Relaxed structures: Sr2HfBiO6

Films of Sr2HfBiO6 with (010) faces were cut to different thicknesses. Each has the bulk's composition, and bare surfaces. Indices refer to the conventional cell of the ordered crystal (P21/c). The in-plane lattice was held at the bulk's, and all atoms relaxed.

Sr2HfBiO6 (P21/c), relaxed in r2SCAN+rVV10:
{"group": "P2_1/c", "cell": {"a": 5.842, "b": 5.953, "c": 10.151, "beta": 125.06}, "sites": [["Bi", "2a", 0, 0, 0], ["Hf", "2d", 0.5, 0, 0.5], ["O", "4e", 0.1688, 0.5302, 0.7595], ["O", "4e", 0.2608, 0.1979, 0.5461], ["O", "4e", 0.3541, 0.7157, 0.5497], ["Sr", "4e", 0.2599, 0.5431, 0.2496]]}

The (010) surface of Sr2HfBiO6 (P21/c), 6.0 Å film, relaxed in r2SCAN:
20
Lattice="5.8604 0.0001 0 -0.0114 8.3372 0 0 0 18.5553" pbc="T T F"
O 3.91 0.109 6.773
O 4.113 4.041 6.937
Sr 3.067 6.187 7.473
Bi 5.711 0.059 7.784
O 0.457 2.195 7.785
Sr 2.921 2.133 7.863
Hf 5.685 4.119 8.061
O 5.553 6.183 8.051
O 1.869 8.01 8.796
O 1.826 4.481 8.904
O 4.762 0.313 9.652
O 4.804 3.841 9.759
O 2.629 2.015 10.505
Hf 2.749 8.287 10.495
Sr 5.845 6.302 10.692
Bi 2.775 4.227 10.771
O 3.382 6.364 10.77
Sr 0.143 2.019 11.083
O 1.177 8.21 11.619
O 0.974 4.278 11.782

The (010) surface of Sr2HfBiO6 (P21/c), 6.0 Å film, relaxed in PBEsol:
20
Lattice="5.8305 0 0 -0.0115 8.3029 0 0 0 18.5553" pbc="T T F"
O 3.889 0.117 6.776
O 4.089 4.022 6.939
Sr 3.067 6.158 7.42
O 0.48 2.192 7.739
Bi 5.675 0.066 7.818
Sr 2.906 2.13 7.859
Hf 5.659 4.096 8.074
O 5.47 6.155 8.088
O 1.877 7.927 8.782
O 1.82 4.5 8.857
O 4.741 0.348 9.699
O 4.798 3.776 9.773
O 2.561 2.004 10.468
Hf 2.738 8.247 10.481
Bi 2.754 4.217 10.738
Sr 5.815 6.281 10.697
O 3.389 6.344 10.816
Sr 0.157 2.007 11.135
O 1.168 8.173 11.616
O 0.968 4.269 11.779

The (010) surface of Sr2HfBiO6 (P21/c), 6.0 Å film, relaxed in r2SCAN+rVV10:
20
Lattice="5.8417 0.0003 0 -0.0111 8.3095 0 0 0 18.5553" pbc="T T F"
O 3.887 0.109 6.776
O 4.092 4.026 6.938
Sr 3.049 6.168 7.497
Bi 5.698 0.059 7.766
O 0.464 2.186 7.796
Sr 2.923 2.125 7.892
O 5.551 6.165 8.036
Hf 5.669 4.105 8.053
O 1.852 7.987 8.81
O 1.816 4.465 8.926
O 4.742 0.311 9.629
O 4.779 3.832 9.746
O 2.635 2.01 10.52
Hf 2.742 8.26 10.503
Sr -0.004 6.28 10.664
Bi 2.772 4.213 10.79
O 3.379 6.341 10.759
Sr 0.134 2.013 11.059
O 1.166 8.181 11.617
O 0.96 4.263 11.779

The (010) surface of Sr2HfBiO6 (P21/c), 8.9 Å film, relaxed in r2SCAN:
30
Lattice="5.8604 0.0001 0 -0.0114 8.3372 0 0 0 21.5353" pbc="T T F"
O 3.676 8.296 6.833
O 3.815 4.247 7.09
O 0.209 2.27 7.356
Bi 5.597 0.066 7.624
Sr 2.69 2.065 7.674
Sr 2.652 6.289 7.803
Hf 5.502 4.103 7.969
O 0.124 6.075 8.073
O 1.611 0.238 9.235
O 1.677 3.851 9.152
O 4.597 0.323 9.508
O 4.71 3.74 9.729
O 3.098 6.267 10.275
Sr 5.702 6.423 10.686
Hf 2.93 0 10.768
Sr 0.147 1.914 10.849
Bi 2.925 4.169 10.768
O 2.751 2.071 11.26
O 1.139 4.598 11.807
O 1.252 8.015 12.027
O 4.238 8.099 12.3
O 4.172 4.486 12.383
O 5.725 2.262 13.462
Hf 0.347 4.234 13.566
Sr 3.197 2.048 13.733
Sr 3.159 6.272 13.861
Bi 0.252 8.272 13.911
O 5.64 6.067 14.18
O 2.034 4.091 14.445
O 2.173 0.041 14.702

The (010) surface of Sr2HfBiO6 (P21/c), 8.9 Å film, relaxed in PBEsol:
30
Lattice="5.8305 0 0 -0.0115 8.3029 0 0 0 21.5353" pbc="T T F"
O 3.64 0.046 6.851
O 3.788 4.093 7.067
O 0.364 2.268 7.504
Bi 5.574 0.07 7.592
Sr 2.691 6.249 7.703
Hf 5.484 4.086 7.927
O 5.801 6.085 7.855
Sr 2.715 2.041 7.956
O 1.693 4.379 9.099
O 1.644 8.085 9.179
O 4.603 0.296 9.529
O 4.719 3.779 9.712
Sr 0.059 6.384 10.461
Hf 2.915 0 10.768
O 2.484 2.055 10.774
Bi 2.91 4.151 10.768
O 3.335 6.248 10.761
Sr 5.761 1.918 11.074
O 1.1 4.524 11.823
O 1.216 8.007 12.006
O 4.175 0.218 12.356
O 4.126 3.924 12.436
Hf 0.335 4.217 13.609
Sr 3.104 6.262 13.579
O 0.018 2.218 13.68
Sr 3.128 2.054 13.832
Bi 0.245 8.233 13.943
O 5.455 6.035 14.031
O 2.031 4.21 14.469
O 2.179 8.257 14.685

The (010) surface of Sr2HfBiO6 (P21/c), 8.9 Å film, relaxed in r2SCAN+rVV10:
30
Lattice="5.8417 0.0003 0 -0.0111 8.3095 0 0 0 21.5353" pbc="T T F"
O 3.658 8.259 6.838
O 3.804 4.222 7.103
O 0.22 2.254 7.37
Bi 5.584 0.058 7.619
Sr 2.694 2.047 7.709
Sr 2.646 6.259 7.816
Hf 5.493 4.085 7.98
O 0.113 6.062 8.087
O 1.672 3.861 9.147
O 1.585 0.217 9.247
O 4.566 0.335 9.495
O 4.697 3.718 9.736
O 3.102 6.245 10.286
Sr 5.697 6.414 10.678
Hf 2.921 0 10.768
Bi 2.915 4.155 10.768
Sr 0.134 1.895 10.858
O 2.729 2.065 11.249
O 1.134 4.592 11.799
O 1.264 7.975 12.041
O 4.246 8.092 12.288
O 4.159 4.449 12.389
O 5.717 2.248 13.448
Hf 0.337 4.225 13.555
Sr 3.185 2.05 13.719
Sr 3.137 6.263 13.827
Bi 0.246 8.252 13.916
O 5.611 6.056 14.165
O 2.026 4.088 14.432
O 2.173 0.051 14.698

The (010) surface of Sr2HfBiO6 (P21/c), 11.9 Å film, relaxed in r2SCAN:
40
Lattice="5.8604 0.0001 0 -0.0114 8.3372 0 0 0 24.5152" pbc="T T F"
O 3.654 0.014 6.81
O 3.761 4.051 7.123
Bi 5.59 0.014 7.473
Sr 2.633 6.263 7.61
O 0.047 6.064 7.727
O 0.319 2.28 7.811
Sr 2.712 1.961 7.948
Hf 5.462 4.125 7.954
O 1.821 8.014 9.232
O 1.745 4.539 9.271
O 4.749 0.15 9.495
O 4.834 4.035 9.82
Sr 0.204 6.336 10.49
O 2.697 2.086 10.619
Hf 3.055 8.298 10.73
Sr 0.121 1.962 10.82
Bi 3.007 4.202 10.86
O 3.503 6.298 11.048
O 1.307 8.076 11.971
O 1.407 4.603 12.143
O 4.343 0.434 12.372
O 4.243 3.908 12.544
O 0.578 2.129 13.467
Bi 0.082 0.033 13.655
Sr 3.046 6.131 13.696
Hf 0.131 4.129 13.785
O 5.621 6.255 13.897
Sr 3.14 2.167 14.025
O 1.898 8.204 14.695
O 1.813 4.319 15.02
O 4.681 0.37 15.244
O 4.757 3.846 15.284
Sr 5.637 6.13 16.567
Hf 2.526 8.294 16.561
O 3.243 6.449 16.704
O 2.983 1.896 16.788
Sr 5.569 2.095 16.906
Bi 2.655 4.182 17.042
O 0.825 8.219 17.392
O 0.718 4.183 17.705

The (010) surface of Sr2HfBiO6 (P21/c), 11.9 Å film, relaxed in PBEsol:
40
Lattice="5.8305 0 0 -0.0115 8.3029 0 0 0 24.5152" pbc="T T F"
O 3.622 0.01 6.817
O 3.734 4.032 7.165
Bi 5.567 0.016 7.485
Sr 2.617 6.229 7.602
O 0.075 6.028 7.697
O 0.347 2.273 7.752
Sr 2.706 1.946 7.954
Hf 5.451 4.101 7.97
O 1.812 7.959 9.221
O 1.716 4.549 9.263
O 4.729 0.169 9.516
O 4.837 4.004 9.842
Sr 0.203 6.316 10.472
O 2.646 2.069 10.592
Hf 3.033 8.266 10.73
Sr 0.108 1.948 10.86
Bi 2.983 4.184 10.855
O 3.511 6.28 11.062
O 1.283 8.031 11.95
O 1.379 4.621 12.142
O 4.3 0.469 12.373
O 4.204 3.879 12.565
O 0.601 2.128 13.453
Bi 0.073 0.032 13.66
Sr 3.018 6.099 13.655
Hf 0.124 4.114 13.786
O 5.555 6.221 13.923
Sr 3.124 2.164 14.043
O 1.916 8.155 14.673
O 1.808 4.32 14.999
O 4.638 0.398 15.252
O 4.733 3.807 15.295
Hf 2.53 8.253 16.545
Sr 5.615 6.097 16.561
O 2.996 1.876 16.819
O 3.257 6.424 16.763
Sr 5.538 2.077 16.914
Bi 2.646 4.168 17.03
O 0.813 8.183 17.35
O 0.701 4.162 17.698

The (010) surface of Sr2HfBiO6 (P21/c), 11.9 Å film, relaxed in r2SCAN+rVV10:
40
Lattice="5.8417 0.0003 0 -0.0111 8.3095 0 0 0 24.5152" pbc="T T F"
O 3.649 0.016 6.826
O 3.763 4.035 7.147
Bi 5.59 0.013 7.484
Sr 2.646 6.248 7.641
O 0.044 6.056 7.763
O 0.322 2.258 7.878
Sr 2.722 1.95 7.975
Hf 5.463 4.112 7.983
O 1.8 7.999 9.239
O 1.73 4.517 9.273
O 4.725 0.144 9.501
O 4.819 4.027 9.84
Sr 0.193 6.318 10.501
O 2.689 2.08 10.633
Hf 3.038 8.271 10.739
Sr 0.12 1.949 10.809
Bi 2.99 4.188 10.865
O 3.482 6.275 11.048
O 1.292 8.055 11.967
O 1.39 4.587 12.138
O 4.316 0.433 12.377
O 4.219 3.9 12.548
O 0.566 2.12 13.467
Bi 0.074 0.033 13.65
Sr 3.035 6.104 13.706
Hf 0.123 4.116 13.777
O 5.604 6.235 13.882
Sr 3.119 2.163 14.014
O 1.892 8.181 14.675
O 1.798 4.298 15.014
O 4.656 0.362 15.242
O 4.726 3.845 15.276
Sr 5.637 6.105 16.54
Hf 2.537 8.267 16.532
O 3.237 6.413 16.637
O 2.97 1.901 16.752
Sr 5.573 2.093 16.874
Bi 2.664 4.168 17.031
O 0.836 8.19 17.369
O 0.722 4.171 17.689
